Computed properties of C26H16Se2 (P2/c)

C26H16Se2 was built from C26H16S2 (P2/c) by replacing S by Se.

How was it computed?
r2SCAN+D3(BJ): meta-GGA DFT (our DFT code), gave the structure
HSE06+D3(BJ): hybrid DFT (our DFT code), at the r2SCAN+D3(BJ) geometry

Computing times, on virtual CPUs of a shared AMD EPYC server
Method | k-points | One run
r2SCAN+D3(BJ) (our DFT code) | 1×4×3 | 1.9 min on 2 CPUs
r2SCAN+D3(BJ) (VASP) | 1×4×3 | not given
r2SCAN+D4 (our DFT code) | 1×4×3 | 50 s on 8 CPUs
RS-DDH (VASP) | 1×2×2 | not given
HSE06+D3(BJ) (our DFT code) | 1×3×2 | 2.4 min on 4 CPUs
One run is the wall time to compute the 88-atom cell from scratch, at fixed geometry with those k-points, plus any analysis of its bands, orbitals and charges, which differs between methods. One run of RS-DDH (VASP) leaves out the run for its permittivity. Semilocal runs correct the energies, forces and stresses of HSE06+D3(BJ) (our DFT code) for a coarse k-mesh, and a single run's time leaves them out.

The formation energy's elemental references include diamond-cubic C. The HSE06+D3(BJ) k-mesh is coarse, which can put its gap about 0.05 eV off.

Where are the atoms?
data_C26H16Se2
_symmetry_space_group_name_H-M 'P2/c'
_symmetry_Int_Tables_number 13
_cell_length_a 18.865
_cell_length_b 6.233
_cell_length_c 8.149
_cell_angle_alpha 90
_cell_angle_beta 102.41
_cell_angle_gamma 90
loop_
_atom_site_label
_atom_site_fract_x
_atom_site_fract_y
_atom_site_fract_z
H1 0.436 0.4931 0.0277
H2 0.502 0.2027 0.5963
H3 0.4284 0.1084 0.267
H4 0.2976 0.1393 0.2568
H5 0.1085 0.5402 0.0313
H6 0.015 0.727 0.4142
H7 0.1755 0.1268 0.2675
H8 0.0613 0.2729 0.2854
C1 0.6681 0.663 0.0384
C2 0.5941 0.6447 0.0311
C3 0.5597 0.1932 0.6012
C4 0.4011 0.0158 0.8228
C5 0.3275 0.0019 0.3168
C6 0.2915 0.1592 0.8863
C7 0.2147 0.1722 0.8847
C8 0.1944 0.6392 0.4583
C9 0.1227 0.602 0.4689
C10 0.0704 0.248 0.9027
C11 0.0885 0.0572 0.8283
C12 0.1611 0.0214 0.8218
C13 0.0364 0.1152 0.2754
Se1 0.2737 0.5425 0.0398

What does the calculation predict?
Property | r2SCAN+D3(BJ) | HSE06+D3(BJ)
Band gap (eV) | 2.48 | 3.07
Formation energy (eV/atom) | 0.010 | n/a
Volume per atom (Å³) | 10.63 | n/a

In r2SCAN+D3(BJ) the gap is indirect; the valence edge is mainly C p and Se p; the conduction edge is mainly C p. The hybrid RS-DDH in the program VASP disagrees on the band gap, giving 3.92 eV.

What is known of its stability?
At 0 K, rVV10 in our DFT code finds no imaginary vibration at the zone centre.